Orthorhombic Pb2Ge3 from first principles

Pb2Ge3 was built from Sn2Ge3 (Imma; itself made from Ge by substitution) by replacing Sn by Pb.

How was it computed?
The geometry is from r2SCAN (500 eV cutoff) under symmetry constraints. Values from PBEsol and the machine-learned potential PET-OMAD-S follow a separate relaxation.

Computing times, on virtual CPUs of a shared AMD EPYC server
Method | k-points | One run
r2SCAN | 7×7×7 | 2.6 min on 1 CPU
PBEsol | 7×7×7 | 71 s on 1 CPU
HSE06 | 7×7×7 | 62 s on 16 CPUs
HISS+SOC | 4×4×4 | 3 min on 16 CPUs
PET-OMAD-S | n/a | under 1 s on 1 CPU
One run is the wall time to compute the 10-atom cell from scratch, at fixed geometry with those k-points, plus any analysis of its bands, orbitals and charges, which differs between methods.

The density of states is a broadened average over interpolated bands, and can be 20% or more from the value at the Fermi level itself.

Where are the atoms?
The crystal is orthorhombic (Imma). Its primitive cell in POSCAR format:
Pb2Ge3
1.0
0 -4.2705 0
-4.3961 0 0
2.198 -2.1353 -15.9829
Ge Pb
6 4
Direct
0.3338 0.9162 0.8325
0.6662 0.0838 0.1675
0.1236 0.1264 0.2527
0.5203 0.7297 0.4594
0.4797 0.2703 0.5406
0.8764 0.8736 0.7473
0.2827 0.4673 0.9346
0.7173 0.5327 0.0654
0.0728 0.6772 0.3544
0.9272 0.3228 0.6456

What is known of its stability?
At 0 K, PBEsol finds no imaginary vibration at the zone centre. In r2SCAN it is unstable against its elements.

What does the calculation predict?
Property | r2SCAN | PBEsol | PET-OMAD-S
Formation energy (eV/atom) | 0.213 | 0.251 | 0.231
Volume per atom (Å³) | 30.01 | 29.74 | 29.76
Bulk modulus (GPa) | n/a | 45 | 43
Density of states at E_F (states/eV per atom) | 0.17 | 0.21 | n/a
Shear modulus (GPa) | n/a | 19 | 15
Debye temperature from elasticity (K) | n/a | 175 | 159
Highest phonon at Γ (cm⁻¹) | n/a | 228 | 226

It has no band gap in r2SCAN, and the states at the Fermi level are mainly Ge p and Pb p. It has none in HSE06 either.